Relaxed structures: HfZr3V4Ge4

In HfZr3V4Ge4, every Hf atom was replaced by Sc, Ti, Nb or Ta. Each began in the structure of HfZr3V4Ge4, and the atoms and the lattice relaxed within its symmetry.

HfZr3V4Ge4 (I4mm), relaxed in SOGGA (VASP):
{"group": "I4mm", "cell": {"a": 5.189, "c": 14.473}, "sites": [["Ge", "2a", 0, 0, 0.374], ["Ge", "2a", 0, 0, 0.8742], ["Ge", "4b", 0, 0.5, 0.1258], ["Hf", "2a", 0, 0, 0.0703], ["V", "8c", 0.2497, 0.2497, 0.2499], ["Zr", "2a", 0, 0, 0.5696], ["Zr", "4b", 0, 0.5, 0.4305]]}

HfZr3V4Ge4 (I4mm), relaxed in r2SCAN+D3(BJ)-ATM (our DFT code):
{"group": "I4mm", "cell": {"a": 5.223, "c": 14.574}, "sites": [["Ge", "2a", 0, 0, 0.3734], ["Ge", "2a", 0, 0, 0.8737], ["Ge", "4b", 0, 0.5, 0.1263], ["Hf", "2a", 0, 0, 0.0703], ["V", "8c", 0.2497, 0.2497, 0.2498], ["Zr", "2a", 0, 0, 0.5694], ["Zr", "4b", 0, 0.5, 0.4306]]}

HfZr3V4Ge4 (I4mm), relaxed in HISS (our DFT code):
{"group": "I4mm", "cell": {"a": 5.205, "c": 14.579}, "sites": [["Ge", "2a", 0, 0, 0.3724], ["Ge", "2a", 0, 0, 0.8722], ["Ge", "4b", 0, 0.5, 0.1276], ["Hf", "2a", 0, 0, 0.07], ["V", "8c", 0.2495, 0.2495, 0.2499], ["Zr", "2a", 0, 0, 0.5692], ["Zr", "4b", 0, 0.5, 0.4307]]}

HfZr3V4Ge4 (I4mm), relaxed in HSE06 (our DFT code):
{"group": "I4mm", "cell": {"a": 5.221, "c": 14.608}, "sites": [["Ge", "2a", 0, 0, 0.3728], ["Ge", "2a", 0, 0, 0.8726], ["Ge", "4b", 0, 0.5, 0.1272], ["Hf", "2a", 0, 0, 0.0698], ["V", "8c", 0.2495, 0.2495, 0.2499], ["Zr", "2a", 0, 0, 0.5691], ["Zr", "4b", 0, 0.5, 0.4308]]}

HfZr3V4Ge4 (I4mm), relaxed in rev-vdW-DF2 (CP2K):
{"group": "I4mm", "cell": {"a": 5.256, "c": 14.667}, "sites": [["Ge", "2a", 0, 0, 0.3741], ["Ge", "2a", 0, 0, 0.8743], ["Ge", "4b", 0, 0.5, 0.1257], ["Hf", "2a", 0, 0, 0.0701], ["V", "8c", 0.2496, 0.2496, 0.2499], ["Zr", "2a", 0, 0, 0.5693], ["Zr", "4b", 0, 0.5, 0.4307]]}

Zr3ScV4Ge4 (I4mm), relaxed in PBEsol (our DFT code):
{"group": "I4mm", "cell": {"a": 5.22, "c": 14.48}, "sites": [["Ge", "2a", 0, 0, 0.3754], ["Ge", "2a", 0, 0, 0.8738], ["Ge", "4b", 0, 0.5, 0.1259], ["Sc", "2a", 0, 0, 0.071], ["V", "8c", 0.2484, 0.2484, 0.2503], ["Zr", "2a", 0, 0, 0.5699], ["Zr", "4b", 0, 0.5, 0.4285]]}

Zr3ScV4Ge4 (I4mm), relaxed in SOGGA (VASP):
{"group": "I4mm", "cell": {"a": 5.21, "c": 14.453}, "sites": [["Ge", "2a", 0, 0, 0.3753], ["Ge", "2a", 0, 0, 0.8738], ["Ge", "4b", 0, 0.5, 0.1259], ["Sc", "2a", 0, 0, 0.0709], ["V", "8c", 0.2485, 0.2485, 0.2503], ["Zr", "2a", 0, 0, 0.57], ["Zr", "4b", 0, 0.5, 0.4285]]}

Zr3ScV4Ge4 (I4mm), relaxed in r2SCAN+D3(BJ)-ATM (our DFT code):
{"group": "I4mm", "cell": {"a": 5.248, "c": 14.537}, "sites": [["Ge", "2a", 0, 0, 0.3749], ["Ge", "2a", 0, 0, 0.8734], ["Ge", "4b", 0, 0.5, 0.1264], ["Sc", "2a", 0, 0, 0.0712], ["V", "8c", 0.2482, 0.2482, 0.2502], ["Zr", "2a", 0, 0, 0.57], ["Zr", "4b", 0, 0.5, 0.4283]]}

Zr3TiV4Ge4 (I4mm), relaxed in PBEsol (our DFT code):
{"group": "I4mm", "cell": {"a": 5.163, "c": 14.426}, "sites": [["Ge", "2a", 0, 0, 0.3738], ["Ge", "2a", 0, 0, 0.8764], ["Ge", "4b", 0, 0.5, 0.1241], ["Ti", "2a", 0, 0, 0.0717], ["V", "8c", 0.2497, 0.2497, 0.7495], ["Zr", "2a", 0, 0, 0.5694], ["Zr", "4b", 0, 0.5, 0.4313]]}

Zr3TiV4Ge4 (I4mm), relaxed in SOGGA (VASP):
{"group": "I4mm", "cell": {"a": 5.153, "c": 14.397}, "sites": [["Ge", "2a", 0, 0, 0.3738], ["Ge", "2a", 0, 0, 0.8764], ["Ge", "4b", 0, 0.5, 0.1241], ["Ti", "2a", 0, 0, 0.0717], ["V", "8c", 0.2497, 0.2497, 0.7495], ["Zr", "2a", 0, 0, 0.5694], ["Zr", "4b", 0, 0.5, 0.4313]]}

Zr3TiV4Ge4 (I4mm), relaxed in r2SCAN+D3(BJ)-ATM (our DFT code):
{"group": "I4mm", "cell": {"a": 5.188, "c": 14.489}, "sites": [["Ge", "2a", 0, 0, 0.3733], ["Ge", "2a", 0, 0, 0.8758], ["Ge", "4b", 0, 0.5, 0.1246], ["Ti", "2a", 0, 0, 0.0716], ["V", "8c", 0.2498, 0.2498, 0.7494], ["Zr", "2a", 0, 0, 0.5695], ["Zr", "4b", 0, 0.5, 0.4314]]}

Zr3NbV4Ge4 (I4mm), relaxed in PBEsol (our DFT code):
{"group": "I4mm", "cell": {"a": 5.162, "c": 14.448}, "sites": [["Ge", "2a", 0, 0, 0.3735], ["Ge", "2a", 0, 0, 0.8763], ["Ge", "4b", 0, 0.5, 0.1243], ["Nb", "2a", 0, 0, 0.0705], ["V", "8c", 0.2489, 0.2489, 0.7495], ["Zr", "2a", 0, 0, 0.5696], ["Zr", "4b", 0, 0.5, 0.4317]]}

Zr3NbV4Ge4 (I4mm), relaxed in SOGGA (VASP):
{"group": "I4mm", "cell": {"a": 5.153, "c": 14.413}, "sites": [["Ge", "2a", 0, 0, 0.3735], ["Ge", "2a", 0, 0, 0.8763], ["Ge", "4b", 0, 0.5, 0.1243], ["Nb", "2a", 0, 0, 0.0707], ["V", "8c", 0.2489, 0.2489, 0.7495], ["Zr", "2a", 0, 0, 0.5697], ["Zr", "4b", 0, 0.5, 0.4316]]}

Zr3NbV4Ge4 (I4mm), relaxed in r2SCAN+D3(BJ)-ATM (our DFT code):
{"group": "I4mm", "cell": {"a": 5.185, "c": 14.526}, "sites": [["Ge", "2a", 0, 0, 0.373], ["Ge", "2a", 0, 0, 0.8754], ["Ge", "4b", 0, 0.5, 0.1249], ["Nb", "2a", 0, 0, 0.07], ["V", "8c", 0.2491, 0.2491, 0.7495], ["Zr", "2a", 0, 0, 0.5699], ["Zr", "4b", 0, 0.5, 0.432]]}

Zr3TaV4Ge4 (I4mm), relaxed in PBEsol (our DFT code):
{"group": "I4mm", "cell": {"a": 5.158, "c": 14.431}, "sites": [["Ge", "2a", 0, 0, 0.3736], ["Ge", "2a", 0, 0, 0.8762], ["Ge", "4b", 0, 0.5, 0.1244], ["Ta", "2a", 0, 0, 0.0705], ["V", "8c", 0.2493, 0.2493, 0.7494], ["Zr", "2a", 0, 0, 0.5694], ["Zr", "4b", 0, 0.5, 0.432]]}

Zr3TaV4Ge4 (I4mm), relaxed in SOGGA (VASP):
{"group": "I4mm", "cell": {"a": 5.149, "c": 14.398}, "sites": [["Ge", "2a", 0, 0, 0.3736], ["Ge", "2a", 0, 0, 0.8762], ["Ge", "4b", 0, 0.5, 0.1244], ["Ta", "2a", 0, 0, 0.0707], ["V", "8c", 0.2493, 0.2493, 0.7494], ["Zr", "2a", 0, 0, 0.5694], ["Zr", "4b", 0, 0.5, 0.4319]]}

Zr3TaV4Ge4 (I4mm), relaxed in r2SCAN+D3(BJ)-ATM (our DFT code):
{"group": "I4mm", "cell": {"a": 5.179, "c": 14.505}, "sites": [["Ge", "2a", 0, 0, 0.3731], ["Ge", "2a", 0, 0, 0.8754], ["Ge", "4b", 0, 0.5, 0.1249], ["Ta", "2a", 0, 0, 0.0701], ["V", "8c", 0.2495, 0.2495, 0.7493], ["Zr", "2a", 0, 0, 0.5695], ["Zr", "4b", 0, 0.5, 0.4323]]}

Zr3TaV4Ge4 (I4mm), relaxed in HISS (our DFT code):
{"group": "I4mm", "cell": {"a": 5.153, "c": 14.519}, "sites": [["Ge", "2a", 0, 0, 0.3719], ["Ge", "2a", 0, 0, 0.8739], ["Ge", "4b", 0, 0.5, 0.1261], ["Ta", "2a", 0, 0, 0.0685], ["V", "8c", 0.2497, 0.2497, 0.7494], ["Zr", "2a", 0, 0, 0.5694], ["Zr", "4b", 0, 0.5, 0.4332]]}

Zr3TaV4Ge4 (I4mm), relaxed in HSE06 (our DFT code):
{"group": "I4mm", "cell": {"a": 5.173, "c": 14.544}, "sites": [["Ge", "2a", 0, 0, 0.3722], ["Ge", "2a", 0, 0, 0.8743], ["Ge", "4b", 0, 0.5, 0.1258], ["Ta", "2a", 0, 0, 0.0688], ["V", "8c", 0.2496, 0.2496, 0.7494], ["Zr", "2a", 0, 0, 0.5693], ["Zr", "4b", 0, 0.5, 0.433]]}

Zr3TaV4Ge4 (I4mm), relaxed in rev-vdW-DF2 (CP2K):
{"group": "I4mm", "cell": {"a": 5.213, "c": 14.598}, "sites": [["Ge", "2a", 0, 0, 0.3737], ["Ge", "2a", 0, 0, 0.8763], ["Ge", "4b", 0, 0.5, 0.1243], ["Ta", "2a", 0, 0, 0.0701], ["V", "8c", 0.2494, 0.2494, 0.7494], ["Zr", "2a", 0, 0, 0.5692], ["Zr", "4b", 0, 0.5, 0.4323]]}
